Relaxed structures from a DFT study of Mg on Ge's site in GeTe (R3m)

They can include metastable forms and reference structures, such as a clean host or a free molecule. Learned potentials proposed many of the starting structures, and made any amorphous part.

A periodic cell (Ge24MgTe25), relaxed in r2SCAN+rVV10 with forces of up to 0.10 eV/Å left:
50
Lattice="0 0 -10.8076 10.4285 6.0209 -3.6025 0 -12.0418 -3.6025" pbc="T T T"
Ge 8.306 -4.862 -14.474
Ge 10.396 -1.192 -14.472
Te 0.039 -9.601 -12.969
Te 2.114 -6.018 -12.956
Te 4.187 -2.4 -12.956
Te 8.362 -2.41 -12.96
Te 6.273 1.211 -12.953
Te 8.375 4.829 -12.955
Te 6.259 -6.018 -12.947
Ge 4.162 -7.269 -10.86
Ge 8.335 -7.228 -10.895
Ge 6.217 -3.6 -10.872
Ge 10.415 -3.623 -10.879
Ge 8.332 -0.015 -10.873
Ge 6.24 3.599 -10.853
Ge 10.368 3.6 -10.869
Ge 2.081 -3.604 -10.84
Ge 4.176 -0.029 -10.844
Te 8.37 -4.809 -9.36
Te 2.138 -1.19 -9.368
Te 2.1 -8.425 -9.331
Te 0.028 -4.799 -9.337
Te 4.196 -4.813 -9.344
Te 6.28 -1.185 -9.348
Te 4.189 2.414 -9.33
Te 8.348 2.408 -9.338
Ge 2.069 -6.025 -7.252
Ge 4.171 -2.45 -7.27
Ge 6.221 1.209 -7.255
Ge 10.418 1.163 -7.267
Ge 6.23 -6.046 -7.226
Ge 8.349 -2.432 -7.237
Ge 2.077 1.196 -7.246
Te 4.187 -7.222 -5.751
Te 2.096 -3.597 -5.758
Te 0.022 -7.218 -5.743
Te 6.289 -3.606 -5.73
Te 0.008 0.003 -5.744
Te 4.188 0 -5.732
Te 8.365 0.009 -5.742
Te 6.276 3.621 -5.732
Ge 4.15 -4.829 -3.675
Ge 2.066 -1.212 -3.682
Ge 4.184 2.409 -3.711
Ge 2.062 -8.42 -3.642
Ge 6.244 -1.222 -3.65
Ge 8.311 2.389 -3.627
Te 0.02 -2.391 -2.157
Te 2.066 1.186 -2.15
Mg 0.019 0.008 -0.146

A periodic cell (Ge24MgTe25, charge -2), relaxed in r2SCAN+rVV10:
50
Lattice="0 0 -10.8076 10.4285 6.0209 -3.6025 0 -12.0418 -3.6025" pbc="T T T"
Te 8.38 -7.202 -16.614
Ge 8.415 -4.803 -14.565
Te 8.368 -2.402 -12.951
Te 0.043 -9.612 -12.885
Te 2.125 -5.998 -12.944
Te 6.28 -6.02 -12.933
Te 10.407 -6.031 -12.864
Te 4.191 -2.389 -12.948
Te 6.239 1.212 -12.875
Ge 8.377 -7.202 -11.006
Ge 2.078 -10.841 -10.899
Ge 0 -7.236 -10.884
Ge 4.22 -7.25 -10.889
Ge 6.262 -3.63 -10.861
Ge 4.227 0.008 -10.927
Ge 8.337 0.018 -10.883
Ge 2.082 -3.565 -10.83
Ge 6.223 3.592 -10.85
Te 2.103 -8.436 -9.313
Te 8.349 -4.851 -9.292
Te 0.029 -4.781 -9.333
Te 4.198 -4.806 -9.335
Te 2.13 -1.175 -9.284
Te 6.298 -1.18 -9.343
Te 4.162 2.403 -9.31
Te 8.356 2.431 -9.329
Ge 0.049 -2.35 -7.362
Ge 0.023 -9.661 -7.281
Ge 2.097 -6.036 -7.251
Ge 6.276 -6.038 -7.303
Ge 4.163 -2.407 -7.283
Ge 10.416 1.215 -7.254
Ge 6.261 1.255 -7.288
Ge 8.38 -2.439 -7.228
Te 0.029 -7.216 -5.74
Te 4.166 -7.243 -5.668
Te 2.104 -3.591 -5.749
Te 6.301 -3.608 -5.726
Te 4.175 0.021 -5.713
Te 8.364 0.019 -5.733
Te 10.403 3.642 -5.694
Te 1.979 -10.897 -5.624
Te 6.229 3.597 -5.627
Ge 4.254 2.457 -3.785
Ge 2.12 -8.386 -3.725
Ge 4.182 -4.836 -3.679
Ge 2.07 -1.167 -3.679
Ge 8.339 2.43 -3.698
Ge 6.246 -1.19 -3.646
Mg 0.055 0.032 -0.132

A periodic cell (Ge49MgTe50), relaxed in r2SCAN+rVV10:
100
Lattice="10.4285 -6.0209 -7.205 0 12.0418 -7.205 10.4285 6.0209 7.205" pbc="T T T"
Ge 10.435 3.579 -10.863
Ge 8.34 7.149 -10.852
Ge 12.529 7.148 -10.857
Te 10.428 -1.138 -9.366
Te 8.341 2.478 -9.378
Te 12.514 2.474 -9.378
Te 6.252 6.068 -9.363
Te 10.428 6.075 -9.368
Te 14.608 6.069 -9.365
Te 4.171 9.688 -9.369
Te 8.34 9.679 -9.364
Te 12.516 9.677 -9.364
Te 16.685 9.689 -9.367
Ge 10.433 1.149 -7.248
Ge 8.356 4.763 -7.245
Ge 12.51 4.76 -7.245
Ge 6.272 8.377 -7.241
Ge 10.432 8.357 -7.235
Ge 14.596 8.376 -7.241
Ge 4.183 11.968 -7.216
Ge 8.351 11.98 -7.227
Ge 12.521 11.981 -7.229
Ge 16.679 11.971 -7.215
Te 10.425 -3.533 -5.808
Te 8.346 0.055 -5.764
Te 12.513 0.051 -5.764
Te 6.254 3.662 -5.758
Te 10.428 3.665 -5.769
Te 14.607 3.664 -5.753
Te 4.174 7.283 -5.763
Te 8.342 7.268 -5.76
Te 12.515 7.265 -5.761
Te 16.683 7.284 -5.765
Te 2.08 10.894 -5.778
Te 14.601 10.883 -5.75
Te 18.773 10.894 -5.776
Te 6.258 10.884 -5.749
Te 10.433 10.879 -5.743
Ge 6.272 -1.27 -3.627
Ge 14.597 -1.27 -3.629
Ge 10.435 -1.23 -3.614
Ge 4.225 2.372 -3.644
Ge 8.35 2.36 -3.615
Ge 12.517 2.36 -3.617
Ge 16.642 2.373 -3.642
Ge 2.091 5.979 -3.628
Ge 6.266 5.978 -3.609
Ge 10.434 5.975 -3.627
Ge 14.604 5.981 -3.608
Ge 18.779 5.983 -3.628
Ge 4.19 9.588 -3.643
Ge 8.348 9.581 -3.615
Ge 12.524 9.581 -3.614
Ge 16.677 9.589 -3.641
Ge 10.433 13.146 -3.65
Ge 6.266 13.194 -3.634
Ge 14.606 13.194 -3.637
Te 2.051 1.24 -2.157
Te 18.807 1.241 -2.154
Te 4.175 4.875 -2.152
Te 8.345 4.869 -2.156
Te 12.514 4.868 -2.157
Te 16.684 4.872 -2.154
Te 8.341 12.091 -2.158
Te 12.518 12.093 -2.159
Te 10.429 15.742 -2.17
Te 6.27 1.262 -2.147
Te 10.43 1.267 -2.143
Te 14.589 1.265 -2.148
Te 6.253 8.477 -2.136
Te 10.429 8.479 -2.144
Te 14.605 8.477 -2.134
Ge 2.089 3.59 -0.021
Ge 6.253 3.557 -0.031
Ge 10.434 3.559 -0.02
Ge 14.619 3.555 -0.031
Ge 18.778 3.594 -0.023
Ge 4.177 7.187 -0.029
Ge 8.344 7.176 -0.022
Ge 12.526 7.175 -0.02
Ge 16.693 7.186 -0.032
Ge 6.266 10.778 -0.022
Ge 10.434 10.793 -0.027
Ge 14.604 10.777 -0.024
Ge 8.337 14.416 -0.008
Ge 12.531 14.419 -0.007
Te 8.336 2.465 1.445
Te 12.523 2.465 1.446
Te 4.171 2.468 1.453
Te 16.689 2.468 1.453
Te 6.25 6.082 1.453
Te 10.429 6.077 1.451
Te 14.608 6.08 1.454
Te 8.354 9.684 1.458
Te 12.502 9.684 1.457
Te 10.428 13.306 1.457
Ge 8.343 4.767 3.554
Ge 12.528 4.767 3.552
Ge 10.434 8.375 3.554
Mg 10.426 6.028 7.048

A periodic cell (Ge49MgTe50), relaxed in r2SCAN+rVV10:
100
Lattice="10.4285 -6.0209 -7.205 0 12.0418 -7.205 10.4285 6.0209 7.205" pbc="T T T"
Ge 10.43 3.616 -10.851
Ge 8.357 7.226 -10.853
Ge 12.506 7.229 -10.852
Te 10.432 -1.201 -9.368
Te 8.346 2.411 -9.37
Te 12.518 2.416 -9.37
Te 6.262 6.021 -9.375
Te 10.434 6.026 -9.371
Te 14.597 6.018 -9.373
Te 4.178 9.636 -9.37
Te 8.352 9.639 -9.37
Te 12.512 9.64 -9.367
Te 16.686 9.635 -9.369
Ge 8.354 -2.389 -7.209
Ge 12.508 -2.389 -7.208
Ge 10.431 1.202 -7.233
Ge 8.349 4.819 -7.23
Ge 12.514 4.821 -7.228
Ge 2.106 8.442 -7.208
Ge 6.261 8.428 -7.233
Ge 10.432 8.419 -7.229
Ge 14.6 8.427 -7.232
Ge 18.759 8.442 -7.208
Ge 4.188 12.029 -7.209
Ge 16.676 12.027 -7.209
Te 10.43 -3.611 -5.793
Te 8.347 0.004 -5.765
Te 12.519 0.007 -5.766
Te 6.254 3.612 -5.757
Te 10.433 3.61 -5.771
Te 14.607 3.61 -5.758
Te 4.178 7.227 -5.762
Te 8.347 7.221 -5.77
Te 12.518 7.221 -5.769
Te 16.687 7.226 -5.762
Te 2.102 10.839 -5.786
Te 6.264 10.832 -5.765
Te 10.43 10.849 -5.752
Te 14.6 10.833 -5.765
Te 18.763 10.839 -5.789
Ge 6.265 -1.208 -3.628
Ge 10.432 -1.184 -3.639
Ge 14.598 -1.209 -3.627
Ge 4.206 2.433 -3.638
Ge 8.35 2.419 -3.613
Ge 12.514 2.418 -3.611
Ge 16.657 2.433 -3.637
Ge 2.085 6.026 -3.624
Ge 6.265 6.028 -3.616
Ge 10.431 6.025 -3.618
Ge 14.598 6.027 -3.614
Ge 18.779 6.025 -3.624
Ge 4.184 9.632 -3.641
Ge 8.341 9.628 -3.613
Ge 12.52 9.627 -3.614
Ge 16.681 9.632 -3.641
Ge 6.248 13.247 -3.628
Ge 10.432 13.198 -3.649
Ge 14.612 13.248 -3.629
Te 2.059 1.187 -2.161
Te 6.264 1.211 -2.164
Te 14.6 1.21 -2.162
Te 18.803 1.186 -2.162
Te 4.179 4.823 -2.16
Te 12.516 4.822 -2.151
Te 16.685 4.824 -2.16
Te 10.431 8.431 -2.15
Te 8.346 12.038 -2.163
Te 12.517 12.036 -2.162
Te 10.431 15.697 -2.16
Te 10.432 1.212 -2.141
Te 8.347 4.824 -2.148
Te 6.261 8.425 -2.143
Te 14.602 8.426 -2.142
Ge 8.349 0.007 -0.021
Ge 12.513 0.007 -0.02
Ge 6.252 3.61 -0.018
Ge 10.433 3.613 -0.016
Ge 14.608 3.611 -0.017
Ge 4.182 7.23 -0.017
Ge 8.344 7.234 -0.019
Ge 12.519 7.233 -0.021
Ge 16.682 7.228 -0.015
Ge 6.258 10.835 -0.02
Ge 14.602 10.836 -0.019
Ge 10.432 10.853 -0.019
Te 4.175 2.408 1.446
Te 8.345 2.414 1.445
Te 12.517 2.411 1.444
Te 16.689 2.408 1.447
Te 6.265 6.021 1.443
Te 10.432 6.025 1.435
Te 14.598 6.023 1.443
Te 8.348 9.638 1.439
Te 12.515 9.638 1.441
Te 10.433 13.248 1.443
Ge 8.341 4.816 3.557
Ge 12.52 4.814 3.555
Ge 10.43 8.433 3.556
Mg 10.433 6.008 7.045

A periodic cell (Ge24MgTe25), relaxed in HSE06:
50
Lattice="0 0 -10.8076 10.4285 6.0209 -3.6025 0 -12.0418 -3.6025" pbc="T T T"
Ge 8.31 -4.864 -14.475
Ge 10.398 -1.193 -14.463
Te 0.04 -9.598 -12.985
Te 2.113 -6.019 -12.961
Te 6.262 -6.02 -12.953
Te 4.191 -2.401 -12.956
Te 8.358 -2.414 -12.967
Te 6.275 1.208 -12.96
Te 8.362 4.824 -12.979
Ge 6.216 -3.606 -10.86
Ge 10.416 -3.624 -10.881
Ge 8.332 -0.015 -10.865
Ge 6.237 3.597 -10.851
Ge 10.372 3.604 -10.872
Ge 4.162 -7.262 -10.849
Ge 2.085 -3.608 -10.832
Ge 4.176 -0.027 -10.84
Te 8.388 -4.818 -9.363
Te 2.138 -1.193 -9.385
Te 6.278 -1.187 -9.358
Te 2.104 -8.426 -9.341
Te 0.023 -4.8 -9.34
Te 4.191 -4.808 -9.346
Te 4.186 2.414 -9.333
Te 8.35 2.408 -9.349
Ge 4.169 -2.446 -7.26
Ge 10.416 1.161 -7.257
Ge 8.338 4.811 -7.286
Ge 2.068 -6.024 -7.247
Ge 6.232 -6.045 -7.221
Ge 8.351 -2.42 -7.23
Ge 2.075 1.195 -7.245
Ge 6.224 1.208 -7.246
Te 0.02 -7.217 -5.752
Te 4.187 -7.218 -5.755
Te 2.092 -3.6 -5.763
Te 6.287 -3.606 -5.737
Te 0.007 -0.001 -5.75
Te 4.186 0.006 -5.739
Te 8.365 0.006 -5.742
Te 6.272 3.618 -5.738
Ge 4.153 -4.824 -3.662
Ge 2.071 -1.214 -3.677
Ge 4.186 2.412 -3.69
Ge 2.066 -8.417 -3.635
Ge 6.246 -1.223 -3.644
Ge 8.312 2.392 -3.619
Te 0.023 -2.371 -2.159
Te 2.045 1.177 -2.153
Mg 0.017 0.007 -0.138

A periodic cell (Ge24MgTe25, charge -2), relaxed in HSE06:
50
Lattice="0 0 -10.8076 10.4285 6.0209 -3.6025 0 -12.0418 -3.6025" pbc="T T T"
Ge 8.424 -4.802 -14.561
Te 2.12 -6.001 -12.952
Te 4.195 -2.387 -12.954
Te 8.369 -2.407 -12.963
Te 8.366 4.83 -13.017
Te 0.049 -9.595 -12.89
Te 4.148 -9.643 -12.918
Te 6.283 -6.016 -12.949
Te 6.239 1.219 -12.886
Ge 2.07 -10.845 -10.896
Ge 4.222 -7.253 -10.879
Ge 0.004 -7.231 -10.868
Ge 6.263 -3.626 -10.854
Ge 4.233 0.011 -10.919
Ge 8.338 0.017 -10.874
Ge 2.081 -3.564 -10.82
Ge 6.219 3.59 -10.835
Te 6.296 -1.183 -9.352
Te 2.1 -8.444 -9.323
Te 8.335 -4.855 -9.311
Te 0.026 -4.781 -9.337
Te 4.201 -4.805 -9.347
Te 2.14 -1.179 -9.29
Te 8.36 2.431 -9.346
Te 10.395 6.002 -9.259
Te 6.225 -8.443 -9.231
Ge 0.051 -2.345 -7.354
Ge 8.378 4.837 -7.395
Ge 0.022 -9.67 -7.263
Ge 6.281 -6.034 -7.29
Ge 4.17 -2.407 -7.268
Ge 10.42 1.213 -7.25
Ge 6.258 1.264 -7.275
Ge 2.102 -6.032 -7.239
Ge 8.384 -2.442 -7.218
Te 0.029 -7.213 -5.751
Te 2.099 -3.585 -5.762
Te 4.172 -7.25 -5.677
Te 6.3 -3.606 -5.734
Te 4.165 0.02 -5.725
Te 8.369 0.017 -5.746
Te 10.393 3.629 -5.711
Ge 4.268 2.463 -3.783
Mg 0.051 -12.01 -3.74
Ge 2.124 -8.381 -3.718
Ge 4.181 -4.831 -3.668
Ge 2.066 -1.166 -3.659
Ge 8.342 2.433 -3.686
Ge 6.253 -1.186 -3.638
Te 1.982 1.145 -2.031

A periodic cell (Ge24MgTe25), relaxed in DD-RSH-CAM:
50
Lattice="0 0 -10.8076 10.4285 6.0209 -3.6025 0 -12.0418 -3.6025" pbc="T T T"
Ge 8.308 -4.865 -14.487
Ge 10.398 -1.195 -14.481
Te 0.04 -9.608 -12.973
Te 8.36 -2.415 -12.953
Te 8.374 4.83 -12.966
Te 2.114 -6.018 -12.947
Te 6.26 -6.02 -12.938
Te 4.19 -2.401 -12.942
Te 6.274 1.208 -12.946
Ge 4.162 -7.263 -10.864
Ge 6.218 -3.606 -10.874
Ge 10.417 -3.625 -10.892
Ge 4.174 -0.027 -10.853
Ge 8.332 -0.016 -10.881
Ge 6.241 3.599 -10.866
Ge 10.37 3.602 -10.884
Ge 2.082 -3.606 -10.846
Te 2.13 -1.189 -9.372
Te 2.101 -8.425 -9.325
Te 0.024 -4.802 -9.327
Te 4.192 -4.809 -9.332
Te 8.384 -4.816 -9.345
Te 6.279 -1.187 -9.344
Te 4.187 2.415 -9.321
Te 8.349 2.407 -9.334
Ge 2.068 -6.024 -7.26
Ge 4.167 -2.446 -7.278
Ge 2.076 1.195 -7.257
Ge 6.223 1.209 -7.261
Ge 10.418 1.163 -7.271
Ge 8.34 4.812 -7.3
Ge 6.231 -6.045 -7.234
Ge 8.351 -2.423 -7.244
Te 0.02 -7.218 -5.737
Te 4.186 -7.22 -5.741
Te 2.092 -3.598 -5.749
Te 6.285 -3.605 -5.725
Te 0.008 0 -5.736
Te 4.186 0.004 -5.724
Te 8.364 0.008 -5.729
Te 6.274 3.619 -5.723
Ge 4.153 -4.824 -3.677
Ge 2.071 -1.214 -3.688
Ge 6.246 -1.223 -3.658
Ge 4.185 2.412 -3.71
Ge 2.064 -8.419 -3.648
Ge 8.312 2.391 -3.632
Te 0.023 -2.376 -2.142
Te 2.048 1.178 -2.136
Mg 0.018 0.008 -0.152

A periodic cell (Ge24MgTe25, charge -2), relaxed in DD-RSH-CAM:
50
Lattice="0 0 -10.8076 10.4285 6.0209 -3.6025 0 -12.0418 -3.6025" pbc="T T T"
Ge 8.42 -4.802 -14.576
Te 8.374 4.834 -13.001
Te 0.052 -9.602 -12.879
Te 4.152 -9.641 -12.908
Te 2.119 -6.002 -12.936
Te 6.282 -6.018 -12.929
Te 4.193 -2.389 -12.939
Te 8.369 -2.409 -12.946
Te 6.244 1.221 -12.874
Ge 2.078 -10.841 -10.908
Ge 4.217 -7.252 -10.895
Ge 0.002 -7.232 -10.888
Ge 6.263 -3.626 -10.87
Ge 4.233 0.011 -10.935
Ge 8.337 0.016 -10.891
Ge 6.224 3.592 -10.851
Ge 2.078 -3.565 -10.837
Te 2.095 -8.443 -9.304
Te 8.33 -4.852 -9.291
Te 0.025 -4.785 -9.322
Te 4.199 -4.806 -9.332
Te 2.136 -1.172 -9.279
Te 6.295 -1.183 -9.336
Te 8.358 2.43 -9.326
Te 10.403 6.007 -9.253
Te 6.234 -8.439 -9.223
Ge 0.049 -2.349 -7.369
Ge 8.386 4.841 -7.405
Ge 0.019 -9.669 -7.275
Ge 2.1 -6.032 -7.254
Ge 6.282 -6.029 -7.305
Ge 4.168 -2.407 -7.287
Ge 10.421 1.213 -7.265
Ge 6.256 1.259 -7.292
Ge 8.382 -2.444 -7.235
Te 0.026 -7.214 -5.735
Te 4.177 -7.246 -5.665
Te 2.098 -3.584 -5.745
Te 6.295 -3.605 -5.718
Te 4.163 0.016 -5.705
Te 8.367 0.017 -5.731
Te 10.393 3.623 -5.69
Ge 4.262 2.46 -3.794
Mg 0.048 -12.012 -3.749
Ge 2.125 -8.381 -3.734
Ge 4.18 -4.831 -3.685
Ge 2.065 -1.169 -3.672
Ge 6.252 -1.188 -3.652
Ge 8.346 2.432 -3.702
Te 1.989 1.149 -2.018
